Relaxed structures: Co2MnGa

Hydrostatic pressure was applied to Co2MnGa. The atoms and the lattice relaxed at each pressure.

Co2MnGa (Fm-3m), spin-polarized, relaxed in TPSS (VASP):
{"group": "Fm-3m", "cell": {"a": 5.657}, "sites": [["Co", "8c", 0.25, 0.25, 0.25], ["Ga", "4a", 0, 0, 0], ["Mn", "4b", 0, 0, 0.5]]}

Co2MnGa (Fm-3m), at 4 GPa, spin-polarized, relaxed in PBEsol (VASP):
{"group": "Fm-3m", "cell": {"a": 5.6}, "sites": [["Co", "8c", 0.25, 0.25, 0.25], ["Ga", "4a", 0, 0, 0], ["Mn", "4b", 0, 0, 0.5]]}

Co2MnGa (Fm-3m), at 4 GPa, spin-polarized, relaxed in PBE (GPAW):
{"group": "Fm-3m", "cell": {"a": 5.694}, "sites": [["Co", "8c", 0.25, 0.25, 0.25], ["Ga", "4a", 0, 0, 0], ["Mn", "4b", 0, 0, 0.5]]}

Co2MnGa (Fm-3m), at 8 GPa, spin-polarized, relaxed in PBEsol (VASP):
{"group": "Fm-3m", "cell": {"a": 5.57}, "sites": [["Co", "8c", 0.25, 0.25, 0.25], ["Ga", "4a", 0, 0, 0], ["Mn", "4b", 0, 0, 0.5]]}

Co2MnGa (Fm-3m), at 8 GPa, spin-polarized, relaxed in PBE (GPAW):
{"group": "Fm-3m", "cell": {"a": 5.66}, "sites": [["Co", "8c", 0.25, 0.25, 0.25], ["Ga", "4a", 0, 0, 0], ["Mn", "4b", 0, 0, 0.5]]}

Co2MnGa (Fm-3m), at 12 GPa, spin-polarized, relaxed in PBEsol (VASP):
{"group": "Fm-3m", "cell": {"a": 5.542}, "sites": [["Co", "8c", 0.25, 0.25, 0.25], ["Ga", "4a", 0, 0, 0], ["Mn", "4b", 0, 0, 0.5]]}

Co2MnGa (Fm-3m), at 12 GPa, spin-polarized, relaxed in PBE (GPAW):
{"group": "Fm-3m", "cell": {"a": 5.629}, "sites": [["Co", "8c", 0.25, 0.25, 0.25], ["Ga", "4a", 0, 0, 0], ["Mn", "4b", 0, 0, 0.5]]}

Co2MnGa (Fm-3m), at 12 GPa, spin-polarized, relaxed in TPSS (VASP):
{"group": "Fm-3m", "cell": {"a": 5.563}, "sites": [["Co", "8c", 0.25, 0.25, 0.25], ["Ga", "4a", 0, 0, 0], ["Mn", "4b", 0, 0, 0.5]]}
